Relaxed structures: CaCu2O3

In CaCu2O3, one Cu atom in 16 was replaced by Ga, Sb or Bi. All runs used one cell of 48 atoms, in which the atoms and the lattice relaxed.

CaCu2O3 (Pmmn), relaxed in r2SCAN+D3(BJ)-ATM:
{"group": "Pmmn", "origin": 2, "cell": {"a": 4.076, "b": 10.042, "c": 3.519}, "sites": [["Ca", "2a", 0.25, 0.25, 0.1196], ["Cu", "4e", 0.25, 0.5852, 0.376], ["O", "2b", 0.25, 0.75, 0.139], ["O", "4e", 0.25, 0.0841, 0.5993]]}

Ga substituting for Cu in CaCu2O3 (Pmmn), 1 in 16, relaxed in r2SCAN:
48
Lattice="-8.3245 0 0 4.1623 -0.1022 7.0902 0 9.8801 -0.141" pbc="T T T"
O 0 4.882 0.274
Ca 0 9.688 0.28
Ca -4.162 9.833 0.265
O -4.162 4.89 0.423
Ga 0 3.039 0.84
Cu -4.162 3.213 1.196
Cu 0 6.492 1.235
O -6.452 3.204 1.3
O -1.872 3.204 1.3
Cu -4.162 6.515 1.308
O -6.1 6.528 1.372
O -2.225 6.528 1.372
O 0 1.511 2.056
O -4.162 1.585 2.117
O -4.162 8.241 2.057
O 0 8.162 2.056
Cu -6.267 1.56 2.184
Cu -2.057 1.56 2.184
Cu -6.232 8.208 2.162
Cu -2.093 8.208 2.162
Ca -6.251 4.808 3.032
Ca -2.074 4.808 3.032
O -6.227 -0.026 3.153
O -2.098 -0.026 3.153
O -4.162 4.872 3.84
Ca 0 -0.032 3.943
O 0 4.821 3.901
Ca -4.162 0.065 3.983
Cu -4.162 6.521 4.683
Cu 0 6.484 4.717
Cu 0 3.232 4.84
O -1.94 6.508 4.809
O 1.94 6.508 4.809
Cu -4.162 3.365 4.928
O -2.214 3.277 4.956
O 2.214 3.277 4.956
O -4.162 8.21 5.454
O 0 8.183 5.507
Cu -2.077 8.212 5.567
Cu 2.077 8.212 5.567
O 0 1.572 5.674
Cu -2.028 1.642 5.87
Cu 2.028 1.642 5.87
O -4.162 1.92 6.202
O -2.096 -0.056 6.637
O 2.096 -0.056 6.637
Ca -2.04 4.957 6.598
Ca 2.04 4.957 6.598

Ga substituting for Cu in CaCu2O3 (Pmmn), 1 in 16, relaxed in PBEsol:
48
Lattice="-8.3099 0 0 4.1549 -0.0973 7.1111 0 9.7982 -0.1357" pbc="T T T"
O 0 4.856 0.258
Ca 0 9.589 0.281
Ca -4.155 9.747 0.267
O -4.155 4.847 0.408
Ga 0 3.014 0.838
Cu -4.155 3.189 1.192
Cu 0 6.434 1.244
O -6.436 3.187 1.322
O -1.874 3.187 1.322
Cu -4.155 6.45 1.324
O -6.086 6.463 1.39
O -2.224 6.463 1.39
O 0 1.483 2.049
O -4.155 1.57 2.108
O 0 8.091 2.066
O -4.155 8.175 2.066
Cu -6.256 1.542 2.185
Cu -2.054 1.542 2.185
Cu -6.223 8.137 2.178
Cu -2.087 8.137 2.178
Ca -6.242 4.766 3.056
Ca -2.068 4.766 3.056
O -6.214 -0.027 3.167
O -2.095 -0.027 3.167
O -4.155 4.838 3.848
Ca 0 -0.028 3.944
O 0 4.775 3.92
Ca -4.155 0.07 3.981
Cu 0 6.432 4.735
Cu -4.155 6.476 4.691
O -1.935 6.459 4.828
O 1.935 6.459 4.828
Cu 0 3.206 4.871
O -2.221 3.263 4.989
O 2.221 3.263 4.989
Cu -4.155 3.351 4.956
O 0 8.13 5.519
O -4.155 8.155 5.464
Cu -2.073 8.157 5.583
Cu 2.073 8.157 5.583
O 0 1.55 5.684
Cu -2.028 1.632 5.891
Cu 2.028 1.632 5.891
O -4.155 1.9 6.209
Ca -2.036 4.934 6.622
Ca 2.036 4.934 6.622
O -2.094 -0.051 6.668
O 2.094 -0.051 6.668

Sb substituting for Cu in CaCu2O3 (Pmmn), 1 in 16, relaxed in r2SCAN:
48
Lattice="-8.2837 0 0 4.1419 0.0664 7.2196 0 10.1492 0.0927" pbc="T T T"
Ca -4.142 0.036 0.332
Ca 0 10.016 0.404
O 0 5.233 0.477
O -4.142 5.039 0.693
Sb 0 3.167 0.865
Cu -4.142 3.363 1.437
Cu 0 6.815 1.416
Cu -4.142 6.723 1.495
O -6.099 6.758 1.561
O -2.185 6.758 1.561
O -6.569 3.488 1.828
O -1.714 3.488 1.828
O 0 1.487 2.116
O -4.142 1.662 2.109
O -4.142 8.485 2.155
O 0 8.484 2.214
Cu -6.211 1.673 2.327
Cu -2.072 1.673 2.327
Cu -6.205 8.483 2.282
Cu -2.079 8.483 2.282
O -6.198 10.115 3.156
O -2.086 10.115 3.156
Ca -6.237 5.165 3.372
Ca -2.047 5.165 3.372
Ca -4.142 10.101 4.007
Ca 0 10.136 4.031
O -4.142 5.137 4.224
O 0 5.191 4.371
Cu -4.142 3.423 4.95
Cu 0 3.499 5.126
Cu -4.142 6.781 5.089
Cu 0 6.877 5.102
O -1.928 3.495 5.214
O 1.928 3.495 5.214
O -2.213 6.838 5.167
O 2.213 6.838 5.167
O -4.142 1.625 5.481
O 0 1.709 5.689
Cu -2.085 1.707 5.76
Cu 2.085 1.707 5.76
O -4.142 8.515 5.814
O 0 8.579 5.811
Cu -2.067 8.558 5.894
Cu 2.067 8.558 5.894
O -2.075 0.066 6.634
O 2.075 0.066 6.634
Ca -1.991 5.277 6.896
Ca 1.991 5.277 6.896

Sb substituting for Cu in CaCu2O3 (Pmmn), 1 in 16, relaxed in PBEsol:
48
Lattice="-8.2652 0 0 4.1326 0.0481 7.224 0 10.0635 0.0678" pbc="T T T"
Ca -4.133 0.028 0.338
O 0 5.194 0.432
Ca 0 9.9 0.39
O -4.133 4.986 0.667
Sb 0 3.121 0.823
Cu -4.133 3.327 1.426
Cu 0 6.751 1.397
Cu -4.133 6.656 1.483
O -6.088 6.691 1.554
O -2.177 6.691 1.554
O -6.537 3.451 1.797
O -1.728 3.451 1.797
O 0 1.454 2.11
O -4.133 1.637 2.109
O -4.133 8.415 2.137
O 0 8.406 2.208
Cu -6.201 1.651 2.317
Cu -2.064 1.651 2.317
Cu -6.192 8.408 2.275
Cu -2.074 8.408 2.275
O -6.185 10.03 3.151
O -2.081 10.03 3.151
Ca -6.223 5.105 3.352
Ca -2.042 5.105 3.352
Ca -4.133 10.016 3.992
Ca 0 10.052 4.015
O -4.133 5.07 4.187
O 0 5.136 4.336
Cu -4.133 3.385 4.944
Cu 0 3.466 5.127
Cu -4.133 6.704 5.065
O -2.206 6.762 5.147
Cu 0 6.806 5.078
O 2.206 6.762 5.147
O -1.926 3.461 5.216
O 1.926 3.461 5.216
O -4.133 1.604 5.504
O 0 1.686 5.71
Cu -2.082 1.686 5.786
Cu 2.082 1.686 5.786
O -4.133 8.434 5.787
O 0 8.501 5.786
Cu -2.062 8.477 5.872
Cu 2.062 8.477 5.872
O -2.071 0.053 6.657
O 2.071 0.053 6.657
Ca -1.985 5.229 6.885
Ca 1.985 5.229 6.885

Bi substituting for Cu in CaCu2O3 (Pmmn), 1 in 16, relaxed in r2SCAN:
48
Lattice="-8.2541 0 0 4.127 -0.0546 7.1251 0 10.2283 -0.0736" pbc="T T T"
Ca 0 9.982 0.318
Ca -4.127 -0.001 0.374
O 0 5.283 0.393
Bi 0 3.087 0.634
O -4.127 5.103 0.584
Cu 0 6.859 1.326
Cu -4.127 3.398 1.368
Cu -4.127 6.78 1.384
O -6.194 3.357 1.541
O -2.061 3.357 1.541
O -6.061 6.796 1.452
O -2.193 6.796 1.452
O -4.127 8.54 2.046
O -4.127 1.634 2.134
O 0 8.517 2.126
O 0 1.514 2.155
Cu -6.178 8.517 2.192
Cu -2.076 8.517 2.192
Cu -6.163 1.608 2.291
Cu -2.091 1.608 2.291
O -6.18 10.168 3.035
O -2.074 10.168 3.035
Ca -6.216 5.098 3.156
Ca -2.038 5.098 3.156
Ca -4.127 10.163 3.891
Ca 0 10.182 3.892
O -4.127 5.081 3.989
O 0 5.1 4.149
Cu -4.127 3.386 4.758
Cu -4.127 6.75 4.835
Cu 0 6.827 4.842
O -2.174 6.805 4.926
O 2.174 6.805 4.926
Cu 0 3.434 4.99
O -1.943 3.428 5.079
O 1.943 3.428 5.079
O -4.127 1.66 5.549
O -4.127 8.477 5.586
O 0 8.533 5.592
Cu -2.043 1.648 5.717
Cu 2.043 1.648 5.717
O 0 1.671 5.674
Cu -2.053 8.536 5.66
Cu 2.053 8.536 5.66
O -2.082 -0.018 6.572
O 2.082 -0.018 6.572
Ca -1.983 5.275 6.666
Ca 1.983 5.275 6.666

Bi substituting for Cu in CaCu2O3 (Pmmn), 1 in 16, relaxed in PBEsol:
48
Lattice="-8.2224 0 0 4.1112 -0.0864 7.1497 0 10.1293 -0.1203" pbc="T T T"
O 0 5.23 0.308
Ca 0 9.843 0.301
Ca -4.111 10.12 0.27
O -4.111 5.035 0.525
Bi 0 3.032 0.602
Cu -4.111 3.356 1.344
Cu 0 6.769 1.288
O -6.046 6.707 1.429
Cu -4.111 6.692 1.357
O -2.177 6.707 1.429
O -6.13 3.295 1.514
O -2.092 3.295 1.514
O -4.111 8.448 2.02
O -4.111 1.613 2.141
O 0 8.41 2.116
O 0 1.476 2.162
Cu -6.156 8.418 2.182
Cu -2.067 8.418 2.182
Cu -6.149 1.57 2.297
Cu -2.074 1.57 2.297
O -6.156 10.057 3.031
O -2.066 10.057 3.031
Ca -6.191 5.027 3.128
Ca -2.032 5.027 3.128
O -4.111 5.012 3.942
Ca -4.111 10.063 3.875
Ca 0 10.074 3.875
O 0 5.024 4.098
Cu -4.111 3.355 4.767
Cu -4.111 6.669 4.798
Cu 0 6.739 4.805
O -2.141 6.725 4.896
O 2.141 6.725 4.896
Cu 0 3.382 4.982
O -1.962 3.377 5.08
O 1.962 3.377 5.08
O -4.111 1.649 5.593
O -4.111 8.386 5.559
Cu -2.046 8.447 5.641
O 0 8.436 5.571
Cu 2.046 8.447 5.641
O 0 1.635 5.704
Cu -2.03 1.616 5.761
Cu 2.03 1.616 5.761
O -2.081 -0.033 6.632
O 2.081 -0.033 6.632
Ca -1.975 5.216 6.639
Ca 1.975 5.216 6.639

Bi substituting for Cu in CaCu2O3 (Pmmn), 1 in 16, relaxed in r2SCAN+D3(BJ)-ATM:
48
Lattice="-8.2472 0 0 4.1236 -0.052 7.0334 0 10.1967 -0.0692" pbc="T T T"
Ca 0 9.957 0.343
Ca -4.124 10.192 0.328
O 0 5.271 0.384
Bi 0 3.077 0.608
O -4.124 5.091 0.563
Cu -4.124 3.387 1.343
Cu 0 6.849 1.305
O -6.056 6.786 1.414
Cu -4.124 6.769 1.355
O -2.191 6.786 1.414
O -6.156 3.341 1.478
O -2.091 3.341 1.478
O -4.124 8.515 2.048
O -4.124 1.639 2.137
O 0 8.491 2.132
O 0 1.531 2.15
Cu -6.174 8.492 2.185
Cu -2.073 8.492 2.185
Cu -6.157 1.61 2.274
Cu -2.09 1.61 2.274
O -6.177 10.143 3.027
O -2.07 10.143 3.027
Ca -6.211 5.085 3.088
Ca -2.036 5.085 3.088
O -4.124 5.065 3.91
Ca -4.124 10.127 3.871
Ca 0 10.152 3.875
O 0 5.085 4.068
Cu -4.124 3.367 4.671
Cu -4.124 6.731 4.758
O -2.179 6.787 4.841
Cu 0 6.81 4.766
O 2.179 6.787 4.841
Cu 0 3.421 4.91
O -1.938 3.413 4.989
O 1.938 3.413 4.989
O -4.124 1.656 5.508
O -4.124 8.442 5.543
O 0 1.672 5.625
Cu -2.05 8.502 5.606
O 0 8.498 5.552
Cu 2.05 8.502 5.606
Cu -2.036 1.643 5.652
Cu 2.036 1.643 5.652
O -2.079 -0.02 6.51
O 2.079 -0.02 6.51
Ca -1.982 5.254 6.561
Ca 1.982 5.254 6.561
